Computed properties of MgHg5SSe5 (Cm)

MgHg5SSe5 was derived from Mg6SSe5 (C2/m) by replacing 83.3% of the Mg by Ca in an ordered pattern, then replacing Ca by Hg.

Method
Our DFT code relaxed the cell in HSE06, with our DFT code's soft PAW datasets, plane waves to 420 eV, Gaussian smearing of 0.1 eV. A copy was also relaxed with r2SCAN (our DFT code) and the machine-learned potential SevenNet-0.

Computing times, on virtual CPUs of a shared AMD EPYC server
Method | k-points | One run
HSE06 (our DFT code) | 5×5×5 | 1.7 min on 8 CPUs
HSE06 (VASP) | 3×3×3 | not given
r2SCAN (our DFT code) | 5×5×5 | 2 min on 2 CPUs
r2SCAN+rVV10 (VASP) | 5×5×5 | not given
SevenNet-0 | n/a | under 1 s on 1 CPU
One run is the wall time to compute the 12-atom cell from scratch, at fixed geometry with those k-points, plus any analysis of its bands, orbitals and charges, which differs between methods. Semilocal runs correct the energies, forces and stresses of HSE06 (VASP) for a coarse k-mesh, and a single run's time leaves them out.

An atom moved by 1.1 Å as the cell relaxed, so its bonds may not be those that it was built with. The cell's proportions changed by 35% as it relaxed. A machine-learned potential finds that this structure, once disturbed, distorts and gains at least 63 meV per atom. Spin-orbit coupling is left out of the properties listed below, though the crystal holds Hg. The formation energy's elemental references include the S8 molecule.

Structure
data_MgHg5SSe5
_symmetry_space_group_name_H-M 'Cm'
_symmetry_Int_Tables_number 8
_cell_length_a 7.556
_cell_length_b 12.32
_cell_length_c 6.97
_cell_angle_alpha 90
_cell_angle_beta 93.72
_cell_angle_gamma 90
loop_
_atom_site_label
_atom_site_fract_x
_atom_site_fract_y
_atom_site_fract_z
Hg1 0.3984 0 0.7755
Mg1 0.6473 0 0.2236
Hg2 0.3828 0.3478 0.8192
Hg3 0.184 0.1674 0.359
S1 0.3757 0 0.4114
Se1 0.0966 0 0.9554
Se2 0.0727 0.3376 0.9617
Se3 0.3516 0.3487 0.4271

Properties
Band gap (eV): HSE06 gives 0.58, r2SCAN gives 0.21
Formation energy (eV/atom): HSE06 gives −0.417, r2SCAN gives −0.395, SevenNet-0 gives −0.316
Volume per atom (Å³): HSE06 gives 26.97, r2SCAN gives 26.78, SevenNet-0 gives 27.42

In HSE06 the gap is indirect; the conduction edge is mainly Hg s, Se p and Se s.

Stability
At 0 K, SevenNet-0 finds almost no stiffness against one strain.